Tetragonal Fe6Cd2CN from first principles

This crystal was modelled from Mn6Zn2CN (P4/mmm) by replacing Zn by Hg, then replacing Hg by Cd, then replacing Mn by Fe.

Structure relaxed by PBE in the program VASP. Relaxed separately: the machine-learned potential SevenNet-0.

Computing times, on virtual CPUs of a shared server
Method | k-points | One run
PBE (VASP) | 8×8×4 | 3.2 min on 4 CPUs
SevenNet-0 | n/a | under 1 s on 1 CPU
One run is the wall time to compute the 10-atom cell from scratch, at fixed geometry with those k-points, plus any analysis of its bands, orbitals and charges, which differs between methods.

The density of states is a broadened average over interpolated bands, and can be 20% or more from the value at the Fermi level itself. The formation energy's elemental references include diamond-cubic C. The spins were started parallel, and another order may lie lower.

The crystal is tetragonal (P4/mmm). Its primitive cell in extended XYZ format, in Å:
10
Lattice="3.8993 0 0 0 3.8993 0 0 0 7.8232" pbc="T T T"
C 0 0 3.912
N 0 0 0
Fe 0 0 1.952
Fe 0 0 5.871
Fe 0 1.95 0
Fe 0 1.95 3.912
Fe 1.95 0 0
Fe 1.95 0 3.912
Cd 1.95 1.95 1.97
Cd 1.95 1.95 5.853

At 0 K, SevenNet-0 finds no imaginary vibration in a supercell of 40 atoms. In PBE it is unstable against its elements.

Property | Method and value
Formation energy (eV/atom) | PBE gives 0.071, SevenNet-0 gives −0.006
Spin moment per atom (μB) | PBE gives 1.24
Volume per atom (Å³) | PBE gives 11.89, SevenNet-0 gives 11.65
Bulk modulus (GPa) | SevenNet-0 gives 185
Density of states at E_F (states/eV per atom) | PBE gives 1.02

It has no band gap in PBE, and the states at the Fermi level are mainly Fe d.